Relaxed structures: PbZrO3

In PbZrO3, a fraction x of the Zr atoms was replaced by Hf. Every composition used one cell of 10 atoms with 2 of these sites, and the atoms and the lattice relaxed.

PbZrO3 (Amm2), relaxed in r2SCAN (VASP):
{"group": "Amm2", "cell": {"a": 4.138, "b": 5.895, "c": 6.022}, "sites": [["O", "2a", 0, 0, 0.5583], ["O", "4e", 0.5, 0.2342, 0.7958], ["Pb", "2a", 0, 0, 0.9493], ["Zr", "2b", 0.5, 0, 0.5077]]}

Pb2HfZrO6 (Imm2), unstable to distortion according to a learned potential, relaxed in PBEsol (VASP):
{"group": "Imm2", "cell": {"a": 5.834, "b": 8.217, "c": 5.955}, "sites": [["Hf", "2a", 0, 0, 0.5131], ["O", "4c", 0.2343, 0.5, 0.7971], ["O", "4c", 0.2353, 0, 0.7903], ["O", "4d", 0, 0.249, 0.5553], ["Pb", "4d", 0, 0.256, 0.9542], ["Zr", "2b", 0, 0.5, 0.5072]]}

PbHfO3 (Amm2), relaxed in r2SCAN (VASP):
{"group": "Amm2", "cell": {"a": 4.11, "b": 5.827, "c": 5.923}, "sites": [["Hf", "2b", 0.5, 0, 0.5121], ["O", "2a", 0, 0, 0.5528], ["O", "4e", 0.5, 0.2365, 0.7922], ["Pb", "2a", 0, 0, 0.9576]]}
